Crystal record: Ta3Ni2Al4 (C222)

Ta3Ni2Al4 was derived from W3Cu2Al4 (C222; itself made from WAl2 by substitution) by replacing Cu by Ni, then replacing W by Ta.

Method
Structure relaxed by PBEsol in the program GPAW. Relaxed separately: the machine-learned potential SevenNet-l3i5.

Computing times, on virtual CPUs of a shared server
Method | k-points | One run
PBEsol (GPAW) | 7×7×5 | 3.3 min on 2 CPUs
SCAN (VASP) | 7×7×5 | not given
SevenNet-l3i5 | n/a | under 1 s on 1 CPU
One run is the wall time to compute the 9-atom cell from scratch, at fixed geometry with those k-points, plus any analysis of its bands, orbitals and charges, which differs between methods.

A machine-learned potential finds that this structure, once disturbed, distorts and gains at least 143 meV per atom. The density of states is a broadened average over interpolated bands, and can be 20% or more from the value at the Fermi level itself. The properties listed below are for a state with no moment on Ni.

Structure
{"space_group": "C222 (No. 21)", "abc_angstrom": [4.865, 8.387, 6.706], "angles": [90, 90, 90], "sites": [["Al", "8l", 0.246, 0.0889, 0.3409], ["Ni", "4g", 0, 0.1437, 0], ["Ta", "2b", 0, 0.5, 0], ["Ta", "4k", 0.25, 0.25, 0.703]]}

Stability
At 0 K, SevenNet-l3i5 finds it unstable, with imaginary vibration at the zone centre (down to 64i cm⁻¹).

Properties
Method | Formation energy (eV/atom) | Volume per atom (Å³) | Density of states at E_F (states/eV per atom)
PBEsol | −0.034 | 15.20 | 0.82
SevenNet-l3i5 | −0.157 | 15.52 | n/a

It has no band gap in PBEsol, and the states at the Fermi level are mainly Ta d and Ni d.